Computed properties of HfZr3S8 (Cmmm)

HfZr3S8 was modelled from HfZr3O8 (Cmmm; itself made from ZrO2 by substitution) by replacing O by S.

Structure relaxed by PBEsol in the program VASP. Relaxed separately: the machine-learned potential MACE-MPA-0.

Computing times, on virtual CPUs of a shared server
Method | k-points | One run
PBEsol (VASP) | 4×4×7 | 3.4 min on 2 CPUs
MACE-MPA-0 | n/a | under 1 s on 1 CPU
One run is the wall time to compute the 12-atom cell from scratch, at fixed geometry with those k-points, plus any analysis of its bands, orbitals and charges, which differs between methods.

A machine-learned potential finds that this structure, once disturbed, distorts and gains at least 254 meV per atom. The formation energy's elemental references include the S8 molecule.

The crystal is orthorhombic, Cmmm (No. 65), with a = 8.072 Å, b = 12.458 Å, c = 4.641 Å. Its sites are S 4j (0, 0.1140, 1/2), 4j (0, 0.3845, 1/2), 8p (0.247, 0.1341, 0); Zr 4f (1/4, 1/4, 1/2), 2b (0, 1/2, 0); Hf 2a (0, 0, 0). Hf has 8 S at 2.60 to 2.72 Å; Zr has 8 S at 2.62 to 2.73 Å.

At 0 K, MACE-MPA-0 finds it unstable, with imaginary vibration at the zone centre (down to 110i cm⁻¹).

Property | PBEsol | MACE-MPA-0
Formation energy (eV/atom) | −1.336 | −1.281
Volume per atom (Å³) | 19.45 | 20.39

It has no band gap in PBEsol.